Crystal record: MnNiSe2 (R3m)

This crystal was built from MnNiTe2 (R3m; itself made from NiTe by substitution) by replacing Te by Se.

VASP relaxed the cell in rev-vdW-DF2, with PBE PAW potentials (Mn_pv, Ni, Se), a 500 eV cutoff, Gaussian smearing of 0.1 eV. That geometry also served for all-electron LDA (FLEUR).

Computing times, on virtual CPUs of a shared server
Method | k-points | One run
rev-vdW-DF2 (VASP) | 11×11×11 | not given
LDA (FLEUR) | 11×11×11 | 15 min on 8 CPUs
One run is the wall time to compute the 4-atom cell from scratch, at fixed geometry with those k-points, plus any analysis of its bands, orbitals and charges, which differs between methods.

The density of states is a broadened average over interpolated bands, and can be 20% or more from the value at the Fermi level itself. The formation energy's elemental references include antiferromagnetic fcc Mn. The Fermi velocity is from interpolated bands, which at times puts it 10 to 20% too low. Bulk MnNiSe2 was computed with parallel spins. At its relaxed geometry under rev-vdW-DF2, one antiparallel start ends about 55 meV per magnetic atom higher, and no other order was tried.

The crystal is trigonal (R3m). Its primitive cell in fractional coordinates:
a, b, c = 3.814, 3.814, 6.616 Å; α, β, γ = 106.75°, 106.75°, 60°
Mn 0.13 0.13 0.3901
Ni 0.8721 0.8721 0.6164
Se 0.2544 0.2544 0.7631
Se 0.7435 0.7435 0.2304

Property | rev-vdW-DF2 | LDA
Formation energy (eV/atom) | −0.306 | n/a
Spin moment per atom (μB) | 0.80 | 0.78
Volume per atom (Å³) | 19.64 | n/a
Density of states at E_F (states/eV per atom) | 0.52 | 0.60
Mean Fermi velocity (10⁵ m/s) | 3.4 | 3.0

It has no band gap in rev-vdW-DF2, and the states at the Fermi level are mainly Ni d, Mn d and Se p.